Relaxed structures: Fe2Co

The outermost plane of Fe on both faces of a (001) film of Fe2Co was replaced by Mn or Ru. The film has 6 atoms in its cell. They relaxed, at the in-plane lattice that an earlier step gave it.

A (001) film of Fe2Co, about 12 Å thick ({110} on the underlying cubic axes), spin-polarized, relaxed in PBEsol (VASP):
6
Lattice="2.4253 0 0 -0.8237 2.2811 0 0 0 22.878" pbc="T T F"
Fe 0 0 6.531
Co 0.801 1.141 8.463
Fe 0 0 10.442
Fe 0.801 1.141 12.436
Co 0 0 14.415
Fe 0.801 1.141 16.347

A (001) film of Fe2Co, about 12 Å thick ({110} on the underlying cubic axes), spin-polarized, relaxed in vdW-DF-C09 (SIESTA):
6
Lattice="2.4253 0 0 -0.8237 2.2811 0 0 0 22.878" pbc="T T F"
Fe 0 0 6.508
Co 0.801 1.141 8.453
Fe 0 0 10.439
Fe 0.801 1.141 12.439
Co 0 0 14.425
Fe 0.801 1.141 16.37

A (001) film of Fe2Co, about 12 Å thick ({110} on the underlying cubic axes), with Mn for the outermost Fe, spin-polarized, relaxed in PBEsol (VASP):
6
Lattice="2.4253 0 0 -0.8237 2.2811 0 0 0 22.8156" pbc="T T F"
Mn 0 0 6.481
Co 0.801 1.141 8.448
Fe 0 0 10.416
Fe 0.801 1.141 12.399
Co 0 0 14.368
Mn 0.801 1.141 16.334

A (001) film of Fe2Co, about 12 Å thick ({110} on the underlying cubic axes), with Mn for the outermost Fe, spin-polarized, relaxed in vdW-DF-C09 (SIESTA):
6
Lattice="2.4253 0 0 -0.8237 2.2811 0 0 0 22.8156" pbc="T T F"
Mn 0 0 6.492
Co 0.801 1.141 8.443
Fe 0 0 10.411
Fe 0.801 1.141 12.405
Co 0 0 14.372
Mn 0.801 1.141 16.324

A (001) film of Fe2Co, about 12 Å thick ({110} on the underlying cubic axes), with Ru for the outermost Fe, spin-polarized, relaxed in PBEsol (VASP):
6
Lattice="2.4253 0 0 -0.8237 2.2811 0 0 0 22.8156" pbc="T T F"
Ru 0 0 6.332
Co 0.801 1.141 8.455
Fe 0 0 10.41
Fe 0.801 1.141 12.406
Co 0 0 14.36
Ru 0.801 1.141 16.484

A (001) film of Fe2Co, about 12 Å thick ({110} on the underlying cubic axes), with Ru for the outermost Fe, spin-polarized, relaxed in vdW-DF-C09 (SIESTA):
6
Lattice="2.4253 0 0 -0.8237 2.2811 0 0 0 22.8156" pbc="T T F"
Ru 0 0 6.311
Co 0.801 1.141 8.449
Fe 0 0 10.407
Fe 0.801 1.141 12.408
Co 0 0 14.367
Ru 0.801 1.141 16.505
